Relaxed structures: SnWS4

Hydrostatic pressure was applied to SnWS4. The atoms and the lattice relaxed at each pressure.

SnWS4 (P2/m), at 1 GPa, relaxed in rev-vdW-DF2 (VASP):
{"group": "P2/m", "cell": {"a": 5.456, "b": 3.439, "c": 6.559, "beta": 92.84}, "sites": [["S", "2m", 0.2648, 0, 0.2985], ["S", "2n", 0.2564, 0.5, 0.8537], ["Sn", "1f", 0, 0.5, 0.5], ["W", "1a", 0, 0, 0]]}

SnWS4 (P2/m), at 2 GPa, relaxed in rev-vdW-DF2 (VASP):
{"group": "P2/m", "cell": {"a": 5.378, "b": 3.423, "c": 6.54, "beta": 92.94}, "sites": [["S", "2m", 0.269, 0, 0.2992], ["S", "2n", 0.26, 0.5, 0.8534], ["Sn", "1f", 0, 0.5, 0.5], ["W", "1a", 0, 0, 0]]}

SnWS4 (P2/m), at 3 GPa, relaxed in rev-vdW-DF2 (VASP):
{"group": "P2/m", "cell": {"a": 5.315, "b": 3.409, "c": 6.523, "beta": 93.03}, "sites": [["S", "2m", 0.2725, 0, 0.2998], ["S", "2n", 0.263, 0.5, 0.8531], ["Sn", "1f", 0, 0.5, 0.5], ["W", "1a", 0, 0, 0]]}
